Ru5CuAl6 (Cmmm)

The starting structure is that of RuAl (Pm-3m), with 1/6 of the Ru replaced by Cu in one ordered arrangement.

Method
VASP relaxed the cell in PBEsol, with PBE PAW potentials (Al, Cu, Ru_pv), a 500 eV cutoff, Gaussian smearing of 0.1 eV. That geometry also served for rSCAN (Quantum ESPRESSO). A copy was also relaxed with the machine-learned potential PET-OMAD-S.

Computing times, on virtual CPUs of a shared server
Method | k-points | One run
PBEsol (VASP) | 5×5×10 | not given
rSCAN (Quantum ESPRESSO) | 5×5×10 | 25 min on 16 CPUs
PET-OMAD-S | n/a | under 1 s on 1 CPU
One run is the wall time to compute the 12-atom cell from scratch, at fixed geometry with those k-points, plus any analysis of its bands, orbitals and charges, which differs between methods.

The density of states is a broadened average over interpolated bands, and can be 20% or more from the value at the Fermi level itself. The k-mesh alone can make changes of about 3% in the density of states, so its trend here is hardly resolved.

Structure
data_Ru5CuAl6
_symmetry_space_group_name_H-M 'Cmmm'
_symmetry_Int_Tables_number 65
_cell_length_a 5.953
_cell_length_b 17.699
_cell_length_c 3.002
_cell_angle_alpha 90
_cell_angle_beta 90
_cell_angle_gamma 90
loop_
_atom_site_label
_atom_site_fract_x
_atom_site_fract_y
_atom_site_fract_z
Al1 0.2617 0.0864 0
Al2 0.25 0.25 0
Cu1 0 0 0.5
Ru1 0 0.5 0.5
Ru2 0 0.3303 0.5
Ru3 0 0.1611 0.5

Properties
Property | Method and value
Formation energy (eV/atom) | PBEsol gives −0.622, PET-OMAD-S gives −0.629
Volume per atom (Å³) | PBEsol gives 13.18, PET-OMAD-S gives 13.12
Bulk modulus (GPa) | PET-OMAD-S gives 186
Density of states within 0.4 eV of E_F (states/eV per atom) | PBEsol gives 0.50, rSCAN gives 0.45

It has no band gap in PBEsol, and the states at the Fermi level are mainly Ru d.

Stability
At 0 K, PET-OMAD-S finds no imaginary vibration in a supercell of 48 atoms.